Relaxed structures: BN

In BN, a fraction x of the B atoms was replaced by Al. Every composition used one cell of 12 atoms with 6 of these sites, and the atoms and the lattice relaxed.

AlB5N6 (P-62m), unstable to distortion according to a learned potential, relaxed in rVV10:
{"group": "P-62m", "cell": {"a": 4.545, "c": 6.604}, "sites": [["Al", "1a", 0, 0, 0], ["B", "2c", "1/3", "2/3", 0], ["B", "3g", 0, 0.3338, 0.5], ["N", "3f", 0, 0.3812, 0], ["N", "3g", 0, 0.6672, 0.5]]}

AlBN2 (Amm2), unstable to distortion according to a learned potential, relaxed in rVV10:
{"group": "Amm2", "cell": {"a": 6.451, "b": 8.494, "c": 4.91}, "sites": [["Al", "2b", 0.5, 0, 0.0243], ["Al", "4d", 0, 0.1677, 0.8092], ["B", "2a", 0, 0, 0.3133], ["B", "4e", 0.5, 0.1665, 0.5222], ["N", "2a", 0, 0, 0.0193], ["N", "2b", 0.5, 0, 0.6418], ["N", "4d", 0, 0.1456, 0.4566], ["N", "4e", 0.5, 0.1915, 0.2126]]}

Al5BN6 (P-62m), unstable to distortion according to a learned potential, relaxed in rVV10:
{"group": "P-62m", "cell": {"a": 5.273, "c": 6.278}, "sites": [["Al", "2d", "1/3", "2/3", 0.5], ["Al", "3f", 0, 0.6699, 0], ["B", "1b", 0, 0, 0.5], ["N", "1a", 0, 0, 0], ["N", "2c", "1/3", "2/3", 0], ["N", "3g", 0, 0.2889, 0.5]]}
